Relaxed structures: CdS

Biaxial strain was applied to CdS in the (110) plane. Positive strain is tensile. The atoms and the rest of the lattice relaxed, so that the only stress is the imposed one.

CdS (Fm-3m), relaxed in HSE06 (VASP):
{"group": "Fm-3m", "cell": {"a": 5.459}, "sites": [["Cd", "4a", 0, 0, 0], ["S", "4b", 0, 0, 0.5]]}

CdS (Fm-3m), -1.5% biaxial strain in the (110) plane, relaxed in HSE06 (VASP):
{"group": "Immm", "cell": {"a": 3.802, "b": 3.913, "c": 5.377}, "sites": [["Cd", "2a", 0, 0, 0], ["S", "2c", 0, 0, 0.5]]}

CdS (Fm-3m), -1.5% biaxial strain in the (110) plane, relaxed in PBEsol (Quantum ESPRESSO):
{"group": "Immm", "cell": {"a": 3.765, "b": 3.876, "c": 5.325}, "sites": [["Cd", "2a", 0, 0, 0], ["S", "2c", 0, 0, 0.5]]}

CdS (Fm-3m), -1.5% biaxial strain in the (110) plane, relaxed in r2SCAN (VASP):
{"group": "Immm", "cell": {"a": 3.803, "b": 3.913, "c": 5.378}, "sites": [["Cd", "2a", 0, 0, 0], ["S", "2c", 0, 0, 0.5]]}

CdS (Fm-3m), -3% biaxial strain in the (110) plane, relaxed in HSE06 (VASP):
{"group": "Immm", "cell": {"a": 3.744, "b": 3.97, "c": 5.295}, "sites": [["Cd", "2a", 0, 0, 0], ["S", "2c", 0, 0, 0.5]]}

CdS (Fm-3m), -3% biaxial strain in the (110) plane, relaxed in PBEsol (Quantum ESPRESSO):
{"group": "Immm", "cell": {"a": 3.708, "b": 3.936, "c": 5.244}, "sites": [["Cd", "2a", 0, 0, 0], ["S", "2c", 0, 0, 0.5]]}

CdS (Fm-3m), -3% biaxial strain in the (110) plane, relaxed in r2SCAN (VASP):
{"group": "Immm", "cell": {"a": 3.745, "b": 3.971, "c": 5.296}, "sites": [["Cd", "2a", 0, 0, 0], ["S", "2c", 0, 0, 0.5]]}

CdS (Fm-3m), -4.5% biaxial strain in the (110) plane, relaxed in HSE06 (VASP):
{"group": "Immm", "cell": {"a": 3.686, "b": 4.033, "c": 5.213}, "sites": [["Cd", "2a", 0, 0, 0], ["S", "2c", 0, 0, 0.5]]}

CdS (Fm-3m), -4.5% biaxial strain in the (110) plane, relaxed in PBEsol (Quantum ESPRESSO):
{"group": "Immm", "cell": {"a": 3.651, "b": 4.002, "c": 5.163}, "sites": [["Cd", "2a", 0, 0, 0], ["S", "2c", 0, 0, 0.5]]}

CdS (Fm-3m), -4.5% biaxial strain in the (110) plane, relaxed in r2SCAN (VASP):
{"group": "Immm", "cell": {"a": 3.687, "b": 4.035, "c": 5.214}, "sites": [["Cd", "2a", 0, 0, 0], ["S", "2c", 0, 0, 0.5]]}

CdS (Fm-3m), -4.5% biaxial strain in the (110) plane, other dimensions held, relaxed in HSE06 (VASP):
{"group": "Immm", "cell": {"a": 3.686, "b": 3.86, "c": 5.213}, "sites": [["Cd", "2a", 0, 0, 0], ["S", "2c", 0, 0, 0.5]]}

CdS (Fm-3m), -4.5% biaxial strain in the (110) plane, other dimensions held, relaxed in PBEsol (Quantum ESPRESSO):
{"group": "Immm", "cell": {"a": 3.651, "b": 3.823, "c": 5.163}, "sites": [["Cd", "2a", 0, 0, 0], ["S", "2c", 0, 0, 0.5]]}

CdS (Fm-3m), -4.5% biaxial strain in the (110) plane, other dimensions held, relaxed in r2SCAN (VASP):
{"group": "Immm", "cell": {"a": 3.687, "b": 3.861, "c": 5.214}, "sites": [["Cd", "2a", 0, 0, 0], ["S", "2c", 0, 0, 0.5]]}
